Relaxed structures: ScAl2GaN4

In ScAl2GaN4, every Sc atom was replaced by Y or Lu. Each began in the structure of ScAl2GaN4, and the atoms and the lattice relaxed within its symmetry.

ScAl2GaN4 (Cmmm), relaxed in revTPSS (VASP):
{"group": "Cmmm", "cell": {"a": 5.977, "b": 8.448, "c": 3.015}, "sites": [["Al", "4e", 0.25, 0.25, 0], ["Ga", "2c", 0, 0.5, 0.5], ["N", "4g", 0.2419, 0.5, 0], ["N", "4j", 0, 0.2557, 0.5], ["Sc", "2d", 0, 0, 0.5]]}

YAl2GaN4 (Cmmm), relaxed in HSE06 (VASP):
{"group": "Cmmm", "cell": {"a": 6.129, "b": 8.592, "c": 3.1}, "sites": [["Al", "4e", 0.25, 0.25, 0], ["Ga", "2c", 0, 0.5, 0.5], ["N", "4g", 0.2317, 0.5, 0], ["N", "4j", 0, 0.2616, 0.5], ["Y", "2d", 0, 0, 0.5]]}

YAl2GaN4 (Cmmm), relaxed in PBEsol (VASP):
{"group": "Cmmm", "cell": {"a": 6.13, "b": 8.599, "c": 3.108}, "sites": [["Al", "4e", 0.25, 0.25, 0], ["Ga", "2c", 0, 0.5, 0.5], ["N", "4g", 0.2319, 0.5, 0], ["N", "4j", 0, 0.2618, 0.5], ["Y", "2d", 0, 0, 0.5]]}

YAl2GaN4 (Cmmm), relaxed in r2SCAN (VASP):
{"group": "Cmmm", "cell": {"a": 6.144, "b": 8.626, "c": 3.108}, "sites": [["Al", "4e", 0.25, 0.25, 0], ["Ga", "2c", 0, 0.5, 0.5], ["N", "4g", 0.231, 0.5, 0], ["N", "4j", 0, 0.2617, 0.5], ["Y", "2d", 0, 0, 0.5]]}

YAl2GaN4 (Cmmm), relaxed in revTPSS (VASP):
{"group": "Cmmm", "cell": {"a": 6.159, "b": 8.636, "c": 3.124}, "sites": [["Al", "4e", 0.25, 0.25, 0], ["Ga", "2c", 0, 0.5, 0.5], ["N", "4g", 0.2315, 0.5, 0], ["N", "4j", 0, 0.2622, 0.5], ["Y", "2d", 0, 0, 0.5]]}

LuAl2GaN4 (Cmmm), relaxed in PBEsol (VASP):
{"group": "Cmmm", "cell": {"a": 6.071, "b": 8.542, "c": 3.071}, "sites": [["Al", "4e", 0.25, 0.25, 0], ["Ga", "2c", 0, 0.5, 0.5], ["Lu", "2d", 0, 0, 0.5], ["N", "4g", 0.2351, 0.5, 0], ["N", "4j", 0, 0.2597, 0.5]]}

LuAl2GaN4 (Cmmm), relaxed in r2SCAN (VASP):
{"group": "Cmmm", "cell": {"a": 6.081, "b": 8.563, "c": 3.072}, "sites": [["Al", "4e", 0.25, 0.25, 0], ["Ga", "2c", 0, 0.5, 0.5], ["Lu", "2d", 0, 0, 0.5], ["N", "4g", 0.2343, 0.5, 0], ["N", "4j", 0, 0.2597, 0.5]]}

LuAl2GaN4 (Cmmm), relaxed in revTPSS (VASP):
{"group": "Cmmm", "cell": {"a": 6.032, "b": 8.513, "c": 3.051}, "sites": [["Al", "4e", 0.25, 0.25, 0], ["Ga", "2c", 0, 0.5, 0.5], ["Lu", "2d", 0, 0, 0.5], ["N", "4g", 0.2347, 0.5, 0], ["N", "4j", 0, 0.2595, 0.5]]}

YAl2GaN4 (Cmmm), held on the lattice of ScAl2GaN4, relaxed in HSE06 (VASP):
{"group": "Cmmm", "cell": {"a": 5.946, "b": 8.406, "c": 2.997}, "sites": [["Al", "4e", 0.25, 0.25, 0], ["Ga", "2c", 0, 0.5, 0.5], ["N", "4g", 0.2298, 0.5, 0], ["N", "4j", 0, 0.261, 0.5], ["Y", "2d", 0, 0, 0.5]]}

YAl2GaN4 (Cmmm), held on the lattice of ScAl2GaN4, relaxed in PBEsol (VASP):
{"group": "Cmmm", "cell": {"a": 5.948, "b": 8.408, "c": 3.001}, "sites": [["Al", "4e", 0.25, 0.25, 0], ["Ga", "2c", 0, 0.5, 0.5], ["N", "4g", 0.2299, 0.5, 0], ["N", "4j", 0, 0.2611, 0.5], ["Y", "2d", 0, 0, 0.5]]}

YAl2GaN4 (Cmmm), held on the lattice of ScAl2GaN4, relaxed in r2SCAN (VASP):
{"group": "Cmmm", "cell": {"a": 5.957, "b": 8.424, "c": 3.002}, "sites": [["Al", "4e", 0.25, 0.25, 0], ["Ga", "2c", 0, 0.5, 0.5], ["N", "4g", 0.2293, 0.5, 0], ["N", "4j", 0, 0.2612, 0.5], ["Y", "2d", 0, 0, 0.5]]}

YAl2GaN4 (Cmmm), held on the lattice of ScAl2GaN4, relaxed in revTPSS (VASP):
{"group": "Cmmm", "cell": {"a": 5.977, "b": 8.448, "c": 3.015}, "sites": [["Al", "4e", 0.25, 0.25, 0], ["Ga", "2c", 0, 0.5, 0.5], ["N", "4g", 0.2295, 0.5, 0], ["N", "4j", 0, 0.2614, 0.5], ["Y", "2d", 0, 0, 0.5]]}
